Relaxed structures: VSe2

Biaxial strain was applied to VSe2 in the (0001) plane. Positive strain is tensile. The atoms and the rest of the lattice relaxed, so that the only stress is the imposed one.

VSe2 (P-3m1), +0.75% biaxial strain in the (0001) plane, spin-polarized, relaxed in PBE+D3(BJ):
{"group": "P-3m1", "cell": {"a": 3.318, "c": 5.957}, "sites": [["Se", "2d", "1/3", "2/3", 0.2627], ["V", "1a", 0, 0, 0]]}

VSe2 (P-3m1), +1.5% biaxial strain in the (0001) plane, spin-polarized, relaxed in PBE+D3(BJ):
{"group": "P-3m1", "cell": {"a": 3.342, "c": 5.913}, "sites": [["Se", "2d", "1/3", "2/3", 0.263], ["V", "1a", 0, 0, 0]]}

VSe2 (P-3m1), +2.25% biaxial strain in the (0001) plane, spin-polarized, relaxed in PBE+D3(BJ):
{"group": "P-3m1", "cell": {"a": 3.367, "c": 5.865}, "sites": [["Se", "2d", "1/3", "2/3", 0.2635], ["V", "1a", 0, 0, 0]]}

VSe2 (P-3m1), +2.25% biaxial strain in the (0001) plane, other dimensions held, spin-polarized, relaxed in PBE+D3(BJ):
{"group": "P-3m1", "cell": {"a": 3.367, "c": 5.991}, "sites": [["Se", "2d", "1/3", "2/3", 0.2589], ["V", "1a", 0, 0, 0]]}
